Relaxed structures: PdTeSe

Films of PdTeSe with (11-20) faces were cut to different thicknesses. Each has the bulk's composition, and bare surfaces. The in-plane lattice was held at the bulk's, and all atoms relaxed.

PdTeSe (P3m1), relaxed in PBE (VASP):
{"group": "P3m1", "cell": {"a": 3.956, "c": 5.017}, "sites": [["Pd", "1a", 0, 0, 0.0099], ["Se", "1b", "1/3", "2/3", 0.2613], ["Te", "1c", "2/3", "1/3", 0.7289]]}

The (11-20) surface of PdTeSe (P3m1), 3.9 Å film, relaxed in PBE (VASP):
6
Lattice="6.8536 0 0 0 5.0139 0 0 0 14.9527" pbc="T T F"
Se 5.143 3.507 6.123
Te 1.711 1.661 7.069
Pd -0.001 4.859 7.483
Pd 3.426 4.859 7.47
Te 5.138 1.661 7.883
Se 1.716 3.507 8.83

The (11-20) surface of PdTeSe (P3m1), 5.9 Å film, relaxed in PBE (VASP):
9
Lattice="6.8536 0 0 0 5.0139 0 0 0 16.9054" pbc="T T F"
Te 1.295 1.389 6.602
Se 5.563 3.709 6.65
Pd 3.442 4.958 6.674
Te 4.675 1.561 8.453
Se 2.157 3.424 8.453
Pd 6.838 4.988 8.453
Pd 3.442 4.958 10.232
Te 1.295 1.389 10.304
Se 5.563 3.709 10.255

The (11-20) surface of PdTeSe (P3m1), 7.8 Å film, relaxed in PBE (VASP):
12
Lattice="6.8536 0 0 0 5.0139 0 0 0 18.8581" pbc="T T F"
Te 1.011 0.885 6.238
Se 5.86 4.109 6.335
Pd 3.459 4.926 6.638
Te 4.58 1.496 8.492
Se 2.238 3.631 8.543
Pd 6.84 5.008 8.522
Se 5.665 3.631 10.315
Pd 3.413 5.008 10.337
Te 1.153 1.496 10.366
Pd 0.032 4.926 12.22
Se 2.433 4.109 12.523
Te 4.437 0.885 12.62

The (11-20) surface of PdTeSe (P3m1), 9.8 Å film, relaxed in PBE (VASP):
15
Lattice="6.8536 0 0 0 5.0139 0 0 0 20.8108" pbc="T T F"
Te 1.351 1.447 6.613
Se 5.509 3.609 6.65
Pd 3.453 4.963 6.845
Se 2.035 3.42 8.277
Te 4.757 1.592 8.377
Pd 6.843 4.971 8.37
Pd 3.492 0.025 10.405
Te 1.204 1.245 10.405
Se 5.665 3.85 10.405
Te 4.757 1.592 12.433
Pd 6.843 4.971 12.441
Se 2.035 3.42 12.534
Pd 3.453 4.963 13.966
Te 1.351 1.447 14.197
Se 5.509 3.609 14.16
